Computed properties of PtNi2Si (I4/mcm)

The starting structure is a calculated one, made by putting other elements into a structure from the Materials Project or the Crystallography Open Database and relaxing it with the learned potential PET-OMat.

Our DFT code relaxed the cell in r2SCAN, with our DFT code's soft PAW datasets, plane waves to 500 eV, Gaussian smearing of 0.1 eV. A copy was also relaxed with PBEsol (our DFT code).

Computing times, on virtual CPUs of a shared AMD EPYC server
Method | k-points | One run
r2SCAN (our DFT code) | 10×10×10 | 74 s on 1 CPU
PBEsol (our DFT code) | 10×10×10 | 42 s on 1 CPU
SCAN (VASP) | 10×10×10 | not given
r2SCAN-L (VASP) | 10×10×10 | not given
HSE06 (our DFT code) | 8×8×8 | 46 s on 8 CPUs
PBEsol+DMFT (w2dynamics) | 10×10×10 | not given
One run is the wall time to compute the 8-atom cell from scratch, at fixed geometry with those k-points, plus any analysis of its bands, orbitals and charges, which differs between methods. DMFT's k-points and times are for primitive cells, which can have fewer atoms, and one run covers its bands and all the iterations of its loop.

The properties listed below are for a state with no moment on Ni. The resistivity is only the part that phonons cause in a perfect, ordered crystal, by the Boltzmann equation with harmonic phonons and no thermal expansion. In tests, half of 74 compounds measured 1.1 to 2 times r2SCAN's value, or 1.2 to 2.1 times PBEsol's, in part from their defects. A quarter measured more, carbides often several times as much, and a few about a third less than was computed. Spin-orbit coupling is left out, and can matter with Pt: in tests with Ta, W, Re, Ir and Pt, leaving it out put the resistivity 4 to 36% low. The mean over directions is the inverse of the mean conductivity, and is near a polycrystal's value.

Property | Method and value
Formation energy (eV/atom) | r2SCAN gives −0.490, PBEsol gives −0.558
Volume per atom (Å³) | r2SCAN gives 11.95, PBEsol gives 11.85
Resistivity from phonons at 300 K (mean over directions), in μΩ cm | r2SCAN gives 16.8, PBEsol gives 18.8
Bulk modulus (GPa) | PBEsol gives 238

It has no band gap in r2SCAN, and the states at the Fermi level are mainly Ni d. It has none in HSE06 either. Dynamical mean-field theory (PBEsol+DMFT in w2dynamics; U = 8.5 eV and J = 0.93 eV on Ni d) describes the paramagnet at 600 K. Such results depend on U and J. The paramagnet is a Fermi liquid. It has a mass enhancement of 1.3 and no large unscreened d moment.

At 0 K, r2SCAN finds no imaginary vibration in a supercell of 64 atoms.

The crystal is tetragonal (I4/mcm). Its primitive cell in POSCAR format:
PtNi2Si
1.0
-2.528 2.528 3.7401
2.528 -2.528 3.7401
2.528 2.528 -3.7401
Si Ni Pt
2 4 2
Direct
0.75 0.25 0.5
0.25 0.75 0.5
0.6884 0.1884 0.8768
0.3116 0.8116 0.1232
0.1884 0.3116 0.5
0.8116 0.6884 0.5
0.25 0.25 0
0.75 0.75 0